Monoclinic Hf2Zr3SSe9 from first principles

Hf2Zr3SSe9 was derived from Hf5SSe9 (Cm; itself made from HfSe2 by substitution) by replacing 60% of the Hf by Zr in an ordered pattern.

How was it computed?
r2SCAN+D3(BJ): meta-GGA DFT (VASP), gave the structure
HSE06+D3(BJ): hybrid DFT (VASP), at the r2SCAN+D3(BJ) geometry
rev-vdW-DF2: plane-wave DFT (VASP), relaxed for itself

Computing times, on virtual CPUs of a shared Intel Xeon server
Method | k-points | One run
r2SCAN+D3(BJ) (VASP) | 7×4×7 | not given
r2SCAN+D3(BJ) (GPAW) | 7×4×7 | 1.8 h on 8 CPUs
rev-vdW-DF2 (VASP) | 7×4×7 | not given
r2SCAN+rVV10 (VASP) | 7×4×7 | not given
MGGAC (VASP) | 7×4×7 | not given
HSE06+D3(BJ) (VASP) | 4×3×4 | not given
One run is the wall time to compute the 15-atom cell from scratch, at fixed geometry with those k-points, plus any analysis of its bands, orbitals and charges, which differs between methods.

The formation energy's elemental references include the S8 molecule.

Where are the atoms?
The crystal is monoclinic, Cm (No. 8), with a = 32.522 Å, b = 3.758 Å, c = 6.159 Å, β = 90.0°. Its sites are S 2a (0.4676, 0, 0.775); Se 2a (0.9342, 0, 0.258), 2a (0.8676, 0, 0.744), 2a (0.3337, 0, 0.253), 2a (0.2661, 0, 0.743), 2a (0.7327, 0, 0.249), 2a (0.6668, 0, 0.744), 2a (0.1338, 0, 0.251), 2a (0.0651, 0, 0.743), 2a (0.5327, 0, 0.253); Hf 2a (0.9993, 0, 0.997), 2a (0.1998, 0, 0.996); Zr 2a (0.4011, 0, 0.000), 2a (0.8001, 0, 0.997), 2a (0.5994, 0, 0.998).

What is known of its stability?
At 0 K, the machine-learned potential PET-MAD-S 1.6+D3(BJ) finds no imaginary vibration in a supercell of 60 atoms.

What does the calculation predict?
Method | Band gap (eV) | Formation energy (eV/atom) | Volume per atom (Å³) | Harmonic-mean hole mass (m_e)
r2SCAN+D3(BJ) | 0.66 | −1.603 | 25.09 | 0.57
HSE06+D3(BJ) | 1.04 | n/a | n/a | n/a
rev-vdW-DF2 | 0.25 | −1.395 | 24.77 | n/a

In r2SCAN+D3(BJ) the gap is indirect; the valence edge is mainly Se p; the conduction edge is mainly Zr d.